Relaxed structures: Pt2AuAg3

In Pt2AuAg3, one Ag atom in 18 was replaced by Cd, In or Pb. All runs used one cell of 36 atoms, in which the atoms and the lattice relaxed.

Cd substituting for Ag in Pt2AuAg3 (P-3m1), 1 in 18, relaxed in r2SCAN:
36
Lattice="5.6617 0.0004 7.099 -2.8393 4.9083 7.1061 -2.8365 -4.9028 7.1034" pbc="T T T"
Ag -0.005 -1.632 4.742
Ag -1.418 0.822 4.74
Ag 1.417 0.821 4.744
Pt -1.417 -2.452 7.105
Pt 1.408 -2.449 7.102
Pt -2.825 0.009 7.105
Pt 0 0.005 7.103
Pt 2.829 -0.003 7.103
Pt -1.417 2.458 7.102
Pt 1.408 2.455 7.102
Pt -2.839 4.903 7.106
Au -0.003 -3.27 9.443
Au -2.837 1.646 9.445
Au 2.822 1.631 9.443
Ag -2.827 -3.281 9.466
Ag -1.404 -0.817 9.466
Ag 1.414 -0.815 9.466
Ag 4.243 -0.817 9.465
Ag -0.006 1.639 9.468
Ag -1.422 4.087 9.469
Ag 1.406 -4.087 11.841
Ag -0.007 -1.633 11.849
Ag -4.262 0.826 11.849
Ag -1.43 0.825 11.844
Ag 1.408 0.82 11.848
Ag 2.821 3.27 11.846
Au -2.843 -1.626 11.858
Au 2.824 -1.63 11.871
Au -0.012 3.271 11.873
Pt 1.41 -2.464 14.206
Pt -2.846 0.005 14.206
Pt -0.022 0.01 14.209
Pt 1.406 2.457 14.208
Cd 1.41 -0.815 16.51
Ag -1.443 -0.815 16.573
Ag -0.019 1.653 16.574

Cd substituting for Ag in Pt2AuAg3 (P-3m1), 1 in 18, relaxed in PBEsol:
36
Lattice="5.6158 0.0012 7.0252 -2.8138 4.8677 7.0307 -2.8123 -4.8628 7.0279" pbc="T T T"
Ag -0.004 -1.618 4.692
Ag -1.405 0.815 4.689
Ag 1.407 0.814 4.693
Pt -1.406 -2.43 7.029
Pt 1.397 -2.429 7.027
Pt -2.802 0.008 7.027
Pt 0 0.005 7.028
Pt 2.807 -0.003 7.028
Pt -1.404 2.437 7.029
Pt 1.401 2.435 7.028
Pt -2.814 4.863 7.032
Au -0.003 -3.242 9.347
Au -2.81 1.634 9.349
Au 2.8 1.616 9.348
Ag -2.804 -3.252 9.366
Ag -1.393 -0.809 9.366
Ag 1.403 -0.809 9.365
Ag 4.209 -0.81 9.365
Ag -0.004 1.626 9.367
Ag -1.408 4.055 9.369
Ag 1.397 -4.054 11.716
Au -2.815 -1.615 11.735
Ag -0.004 -1.62 11.721
Au 2.803 -1.616 11.739
Ag -4.224 0.82 11.726
Ag -1.416 0.818 11.718
Ag 1.398 0.813 11.721
Au -0.009 3.244 11.742
Ag 2.8 3.243 11.724
Pt 1.4 -2.441 14.053
Pt -2.82 0.006 14.057
Pt -0.018 0.01 14.056
Pt 1.396 2.436 14.058
Ag -1.427 -0.808 16.397
Cd 1.399 -0.807 16.353
Ag -0.015 1.639 16.397

In substituting for Ag in Pt2AuAg3 (P-3m1), 1 in 18, relaxed in r2SCAN:
36
Lattice="5.6589 0.0033 7.0966 -2.8549 4.9187 7.1193 -2.8464 -4.8972 7.1078" pbc="T T T"
Ag -0.012 -1.627 4.746
Ag -1.426 0.826 4.749
Ag 1.412 0.826 4.749
Pt -1.418 -2.453 7.108
Pt 1.399 -2.441 7.106
Pt -2.823 0.02 7.12
Pt -0.004 0.013 7.109
Pt 2.821 -0.001 7.108
Pt -1.427 2.469 7.107
Pt 1.389 2.462 7.103
Pt -2.853 4.909 7.118
Au -0.01 -3.265 9.45
Ag -2.829 -3.284 9.475
Ag -1.401 -0.811 9.475
Ag 1.408 -0.805 9.477
Ag 4.237 -0.81 9.468
Ag -0.02 1.647 9.479
Au 2.81 1.638 9.452
Au -2.853 1.66 9.462
Ag -1.438 4.094 9.484
Ag 1.388 -4.079 11.85
Au -2.868 -1.609 11.848
Ag -0.023 -1.621 11.865
Au 2.809 -1.62 11.881
Ag -4.29 0.84 11.86
Ag -1.448 0.839 11.859
Ag 1.392 0.829 11.864
Au -0.033 3.282 11.888
Ag 2.803 3.28 11.851
Pt 1.399 -2.466 14.218
Pt -2.873 0.018 14.215
Pt -0.053 0.028 14.228
Pt 1.389 2.476 14.218
In 1.393 -0.802 16.446
Ag -1.476 -0.8 16.593
Ag -0.047 1.677 16.594

In substituting for Ag in Pt2AuAg3 (P-3m1), 1 in 18, relaxed in PBEsol:
36
Lattice="5.6148 0.0029 7.0239 -2.8264 4.8762 7.0411 -2.8206 -4.8604 7.0325" pbc="T T T"
Ag -0.01 -1.614 4.696
Ag -1.41 0.819 4.696
Ag 1.404 0.817 4.698
Pt -1.408 -2.432 7.033
Pt 1.39 -2.424 7.031
Pt -2.802 0.017 7.038
Pt -0.002 0.011 7.033
Pt 2.802 -0.003 7.032
Pt -1.411 2.446 7.032
Pt 1.386 2.44 7.029
Pt -2.826 4.868 7.04
Ag -2.805 -3.258 9.374
Au -0.008 -3.24 9.354
Ag -1.389 -0.806 9.373
Ag 1.398 -0.803 9.373
Ag 4.205 -0.805 9.37
Au -2.823 1.646 9.363
Ag -0.015 1.632 9.377
Au 2.79 1.619 9.355
Ag -1.421 4.061 9.381
Ag 1.383 -4.05 11.724
Au -2.835 -1.603 11.729
Ag -0.016 -1.612 11.734
Au 2.792 -1.61 11.749
Ag -4.246 0.83 11.735
Ag -1.43 0.828 11.731
Ag 1.385 0.819 11.733
Ag 2.787 3.25 11.729
Au -0.026 3.251 11.755
Pt 1.391 -2.446 14.064
Pt -2.841 0.015 14.066
Pt -0.041 0.022 14.072
Pt 1.383 2.45 14.067
In 1.387 -0.8 16.306
Ag -1.454 -0.799 16.414
Ag -0.038 1.657 16.415

Pb substituting for Ag in Pt2AuAg3 (P-3m1), 1 in 18, relaxed in r2SCAN:
36
Lattice="5.6814 -0.0027 7.1303 -2.8504 4.9254 7.1363 -2.845 -4.9213 7.1356" pbc="T T T"
Ag -0.007 -1.631 4.77
Ag -1.409 0.832 4.75
Ag 1.434 0.82 4.771
Pt -1.416 -2.456 7.144
Pt 1.403 -2.45 7.131
Pt -2.791 0.027 7.107
Pt 0.014 0.008 7.133
Pt 2.84 -0.021 7.132
Pt -1.409 2.47 7.136
Pt 1.418 2.454 7.142
Pt -2.849 4.907 7.139
Ag -2.811 -3.321 9.512
Au 0 -3.285 9.487
Ag -1.371 -0.82 9.517
Ag 1.414 -0.822 9.509
Ag 4.256 -0.816 9.51
Ag -0.013 1.64 9.514
Au 2.804 1.59 9.491
Au -2.829 1.701 9.491
Ag -1.429 4.107 9.518
Ag 1.415 -4.121 11.884
Au -2.83 -1.641 11.946
Ag 0.001 -1.645 11.907
Au 2.835 -1.636 11.926
Ag -4.281 0.844 11.936
Ag -1.448 0.832 11.886
Ag 1.409 0.815 11.906
Au -0.017 3.273 11.931
Ag 2.82 3.261 11.933
Pt 1.422 -2.523 14.24
Pt -0.063 0.029 14.24
Pt -2.868 0.009 14.271
Pt 1.405 2.461 14.277
Pb 1.402 -0.814 16.484
Ag -1.497 -0.831 16.649
Ag -0.042 1.701 16.653

Pb substituting for Ag in Pt2AuAg3 (P-3m1), 1 in 18, relaxed in PBEsol:
36
Lattice="5.6328 0.0006 7.0489 -2.8256 4.8855 7.0566 -2.8231 -4.88 7.0538" pbc="T T T"
Ag -0.008 -1.615 4.714
Ag -1.399 0.826 4.697
Ag 1.421 0.815 4.715
Pt 1.39 -2.431 7.048
Pt -2.78 0.025 7.026
Pt 0.01 0.011 7.05
Pt 2.816 -0.017 7.049
Pt -1.41 -2.432 7.062
Pt -1.399 2.449 7.056
Pt 1.409 2.438 7.06
Pt -2.826 4.87 7.061
Ag -2.792 -3.291 9.403
Au -0.003 -3.255 9.382
Ag -1.364 -0.809 9.404
Ag 1.401 -0.814 9.396
Ag 4.219 -0.808 9.401
Ag -0.012 1.629 9.406
Au 2.782 1.581 9.384
Au -2.807 1.685 9.386
Ag -1.416 4.075 9.411
Ag 1.401 -4.083 11.749
Au -2.807 -1.626 11.807
Ag 0 -1.629 11.765
Au 2.81 -1.617 11.782
Ag -4.245 0.841 11.802
Ag -1.435 0.826 11.753
Ag 1.395 0.811 11.765
Au -0.017 3.248 11.791
Ag 2.794 3.238 11.798
Pt 1.406 -2.488 14.077
Pt -2.842 0.012 14.111
Pt -0.052 0.025 14.078
Pt 1.393 2.441 14.115
Pb 1.391 -0.805 16.344
Ag -1.48 -0.82 16.459
Ag -0.041 1.684 16.461
